Relaxed structures: Nb2O2IBr3

A uniaxial stress strained Nb2O2IBr3 along [010]. Positive strain is tensile. Indices refer to the conventional cell of the ordered crystal (P1). The atoms and the rest of the lattice relaxed, so that the only stress is the imposed one.

Nb2O2IBr3 (P1), relaxed in optB88-vdW (SIESTA):
8
Lattice="-0.0014 3.8791 -0.0006 -7.2254 0.0001 0.0002 1.7613 -1.9425 6.8779" pbc="T T T"
I 0.008 0.131 1.964
Br -3.624 0.12 2.085
Br -1.852 2.062 4.723
Br -5.465 2.068 5.107
O -3.417 0.106 6.836
O -0.286 0.108 6.846
Nb -3.37 -1.879 6.85
Nb -0.332 -1.873 6.857

Nb2O2IBr3 (P1), +1% uniaxial strain along [010], relaxed in r2SCAN+D3(BJ) (our DFT code):
8
Lattice="-0.0011 3.8808 -0.0017 -7.2452 -0.0003 -0.0042 1.7698 -1.9451 6.8693" pbc="T T T"
I 0.006 0.159 1.927
Br -3.633 0.134 2.052
Br -1.852 2.084 4.742
Br -5.475 2.093 5.129
Nb -0.334 -1.938 6.847
O -3.416 0.119 6.822
O -0.289 0.121 6.834
Nb -3.372 1.939 6.839

Nb2O2IBr3 (P1), +1% uniaxial strain along [010], relaxed in rVV10 (our DFT code):
8
Lattice="-0.0012 3.9033 -0.0015 -7.3464 -0.0002 -0.0028 1.7933 -1.9561 6.81" pbc="T T T"
I 0.01 0.15 1.957
Br -3.688 0.131 2.085
Br -1.879 2.09 4.654
Br -5.553 2.096 5.039
Nb -3.425 -1.931 6.782
Nb -0.335 -1.926 6.79
O -3.477 0.113 6.761
O -0.282 0.115 6.776

Nb2O2IBr3 (P1), +1% uniaxial strain along [010], relaxed in HSE06+D3(BJ) (our DFT code):
8
Lattice="-0.0013 3.8565 -0.0014 -7.1678 -0.0001 -0.0076 1.7544 -1.9328 6.6645" pbc="T T T"
I 0.008 0.164 1.905
Br -3.6 0.133 2.035
Br -1.826 2.075 4.556
Br -5.413 2.084 4.934
O -3.379 0.12 6.615
O -0.28 0.123 6.631
Nb -3.332 1.92 6.631
Nb -0.33 1.924 6.642

Nb2O2IBr3 (P1), +1% uniaxial strain along [010], relaxed in optB88-vdW (SIESTA):
8
Lattice="-0.0014 3.8782 -0.0002 -7.2976 0.0002 -0.0008 1.7796 -1.9414 6.839" pbc="T T T"
I 0.008 0.129 1.948
Br -3.662 0.119 2.077
Br -1.869 2.062 4.692
Br -5.518 2.066 5.083
Nb -3.399 -1.875 6.811
Nb -0.339 -1.868 6.818
O -3.445 0.107 6.795
O -0.294 0.109 6.806

Nb2O2IBr3 (P1), +2% uniaxial strain along [010], relaxed in r2SCAN+D3(BJ) (our DFT code):
8
Lattice="-0.0011 3.8785 -0.002 -7.3169 -0.0005 -0.0058 1.7886 -1.9446 6.8353" pbc="T T T"
I 0.006 0.156 1.913
Br -3.67 0.133 2.045
Br -1.868 2.082 4.714
Br -5.528 2.088 5.107
Nb -3.4 -1.938 6.805
Nb -0.34 -1.935 6.813
O -3.444 0.119 6.785
O -0.296 0.121 6.799

Nb2O2IBr3 (P1), +2% uniaxial strain along [010], relaxed in rVV10 (our DFT code):
8
Lattice="-0.0012 3.9012 -0.0016 -7.4191 -0.0003 -0.0047 1.8126 -1.9553 6.7731" pbc="T T T"
I 0.01 0.147 1.942
Br -3.726 0.129 2.077
Br -1.894 2.087 4.624
Br -5.607 2.092 5.015
Nb -3.454 -1.926 6.744
O -3.505 0.113 6.72
O -0.289 0.115 6.739
Nb -0.341 -1.921 6.754

Nb2O2IBr3 (P1), +2% uniaxial strain along [010], relaxed in HSE06+D3(BJ) (our DFT code):
8
Lattice="-0.0012 3.855 -0.0015 -7.2388 -0.0002 -0.0096 1.7734 -1.9322 6.6301" pbc="T T T"
I 0.008 0.161 1.89
Br -3.637 0.132 2.028
Br -1.842 2.073 4.527
Br -5.465 2.08 4.913
O -3.404 0.12 6.577
O -0.287 0.123 6.597
Nb -3.359 1.921 6.595
Nb -0.336 1.926 6.608

Nb2O2IBr3 (P1), +2% uniaxial strain along [010], relaxed in optB88-vdW (SIESTA):
8
Lattice="-0.0017 3.8768 -0.0003 -7.3698 0.0008 -0.0031 1.7994 -1.941 6.8026" pbc="T T T"
I 0.009 0.124 1.934
Br -3.699 0.117 2.069
Br -1.885 2.058 4.662
Br -5.571 2.061 5.058
Nb -3.428 -1.869 6.773
Nb -0.344 -1.86 6.782
O -3.472 0.107 6.755
O -0.299 0.109 6.769

Nb2O2IBr3 (P1), +3% uniaxial strain along [010], relaxed in r2SCAN+D3(BJ) (our DFT code):
8
Lattice="-0.0011 3.8765 -0.0017 -7.3887 -0.0005 -0.0078 1.8078 -1.9431 6.7995" pbc="T T T"
I 0.006 0.153 1.899
Br -3.708 0.132 2.037
Br -1.884 2.081 4.685
Br -5.58 2.085 5.083
O -3.471 0.119 6.747
Nb -3.429 -1.933 6.768
Nb -0.345 -1.93 6.778
O -0.301 0.122 6.762

Nb2O2IBr3 (P1), +3% uniaxial strain along [010], relaxed in rVV10 (our DFT code):
8
Lattice="-0.0012 3.8989 -0.0007 -7.4919 -0.0004 -0.0063 1.8317 -1.9526 6.734" pbc="T T T"
I 0.011 0.143 1.928
Br -3.764 0.128 2.069
Br -1.911 2.087 4.593
Br -5.66 2.089 4.989
Nb -3.484 -1.92 6.704
Nb -0.345 -1.914 6.715
O -3.534 0.114 6.679
O -0.294 0.117 6.7

Nb2O2IBr3 (P1), +3% uniaxial strain along [010], relaxed in HSE06+D3(BJ) (our DFT code):
8
Lattice="-0.0012 3.854 0.0003 -7.3098 -0.0002 -0.0097 1.7905 -1.9286 6.5927" pbc="T T T"
I 0.009 0.157 1.875
Br -3.673 0.131 2.021
Br -1.86 2.077 4.5
Br -5.518 2.08 4.892
O -3.432 0.124 6.54
Nb -0.342 -1.924 6.573
O -0.296 0.127 6.56
Nb -3.389 1.926 6.56

Nb2O2IBr3 (P1), +3% uniaxial strain along [010], other dimensions held, relaxed in r2SCAN+D3(BJ) (our DFT code):
8
Lattice="-0.0013 3.8825 -0.0007 -7.3887 -0.0001 -0.0015 1.8026 -1.9442 6.9017" pbc="T T T"
I 0.005 0.155 1.904
Br -3.703 0.133 2.042
Br -1.892 2.086 4.787
Br -5.586 2.093 5.192
Nb -0.35 -1.935 6.88
O -3.475 0.124 6.857
O -0.308 0.126 6.865
Nb -3.435 1.945 6.874

Nb2O2IBr3 (P1), +3% uniaxial strain along [010], other dimensions held, relaxed in rVV10 (our DFT code):
8
Lattice="-0.0012 3.9053 -0.002 -7.4919 -0.0002 -0.0005 1.8268 -1.958 6.8469" pbc="T T T"
I 0.009 0.146 1.935
Br -3.759 0.13 2.074
Br -1.918 2.089 4.7
Br -5.666 2.093 5.103
Nb -3.488 -1.929 6.82
Nb -0.35 -1.925 6.827
O -3.537 0.114 6.799
O -0.301 0.116 6.814

Nb2O2IBr3 (P1), +3% uniaxial strain along [010], other dimensions held, relaxed in HSE06+D3(BJ) (our DFT code):
8
Lattice="-0.0013 3.8573 -0.0023 -7.3098 0.0001 -0.006 1.7877 -1.9347 6.6989" pbc="T T T"
I 0.007 0.159 1.881
Br -3.67 0.133 2.025
Br -1.864 2.072 4.599
Br -5.522 2.078 4.996
O -3.435 0.121 6.648
O -0.3 0.124 6.665
Nb -3.392 1.921 6.666
Nb -0.346 1.925 6.676
